Relaxed structures: Zr4CoAu

Films of Zr4CoAu with (100) faces were cut to different thicknesses. Each has the bulk's composition, and bare surfaces. The in-plane lattice was held at the bulk's, and all atoms relaxed.

The (100) surface of Zr4CoAu (I422), 6.7 Å film, relaxed in PBE (Quantum ESPRESSO):
12
Lattice="6.6683 0 0 0 5.3427 0 0 0 18.4683" pbc="T T F"
Zr 5.447 1.059 6.779
Zr 1.221 4.283 6.779
Au 3.334 2.671 7.407
Co 3.334 0 7.596
Zr 1.04 1.422 8.685
Zr 5.628 3.921 8.685
Zr 4.374 1.25 9.783
Zr 2.294 4.093 9.783
Co 0 2.671 10.872
Au 0 0 11.061
Zr 2.113 1.612 11.689
Zr 4.555 3.731 11.689

The (100) surface of Zr4CoAu (I422), 10.0 Å film, relaxed in PBE (Quantum ESPRESSO):
18
Lattice="6.6683 0 0 0 5.3427 0 0 0 21.8044" pbc="T T F"
Zr 5.416 1.008 6.752
Zr 1.252 4.335 6.752
Au 3.334 2.671 7.43
Co 3.334 0 7.757
Zr 1.015 1.426 8.63
Zr 5.654 3.916 8.63
Zr 4.411 1.332 9.825
Zr 2.257 4.011 9.825
Au 0 0 10.902
Co 0 2.671 10.902
Zr 2.257 1.332 11.98
Zr 4.411 4.011 11.98
Zr 5.654 1.426 13.174
Zr 1.015 3.916 13.174
Co 3.334 0 14.047
Au 3.334 2.671 14.374
Zr 1.252 1.008 15.053
Zr 5.416 4.335 15.053

The (100) surface of Zr4CoAu (I422), 13.3 Å film, relaxed in PBE (Quantum ESPRESSO):
24
Lattice="6.6683 0 0 0 5.3427 0 0 0 25.1405" pbc="T T F"
Zr 5.45 1.047 6.784
Zr 1.218 4.295 6.784
Au 3.334 2.671 7.419
Co 3.334 0 7.73
Zr 1.033 1.425 8.663
Zr 5.635 3.917 8.663
Zr 4.403 1.32 9.802
Zr 2.266 4.022 9.802
Au 0 0 10.93
Co 0 2.671 11.046
Zr 2.255 1.359 11.932
Zr 4.414 3.984 11.932
Zr 5.589 1.312 13.209
Zr 1.08 4.03 13.209
Co 3.334 0 14.095
Au 3.334 2.671 14.211
Zr 1.068 1.351 15.338
Zr 5.6 3.992 15.338
Zr 4.367 1.246 16.478
Zr 2.301 4.097 16.478
Co 0 2.671 17.411
Au 0 0 17.722
Zr 2.116 1.624 18.356
Zr 4.552 3.719 18.356
